Relaxed structures: In4GaSb5

In In4GaSb5, every Sb atom was replaced by P, As or Bi. Each began in the structure of In4GaSb5, and the atoms and the lattice relaxed within its symmetry.

In4GaAs5 (R3m), relaxed in PBE:
{"group": "R3m", "cell": {"a": 4.316, "c": 52.886}, "sites": [["As", "3a", 0, 0, 0.0512], ["As", "3a", 0, 0, 0.2485], ["As", "3a", 0, 0, 0.4528], ["As", "3a", 0, 0, 0.6499], ["As", "3a", 0, 0, 0.8473], ["Ga", "3a", 0, 0, 0.8001], ["In", "3a", 0, 0, 0.0007], ["In", "3a", 0, 0, 0.198], ["In", "3a", 0, 0, 0.4021], ["In", "3a", 0, 0, 0.5994]]}

In4GaBi5 (R3m), held on the lattice of In4GaSb5, relaxed in PBE:
{"group": "R3m", "cell": {"a": 4.637, "c": 56.76}, "sites": [["Bi", "3a", 0, 0, 0.1528], ["Bi", "3a", 0, 0, 0.3501], ["Bi", "3a", 0, 0, 0.5471], ["Bi", "3a", 0, 0, 0.7514], ["Bi", "3a", 0, 0, 0.9487], ["Ga", "3a", 0, 0, 0.2006], ["In", "3a", 0, 0, 0.4005], ["In", "3a", 0, 0, 0.5977], ["In", "3a", 0, 0, 0.8019], ["In", "3a", 0, 0, 0.9991]]}
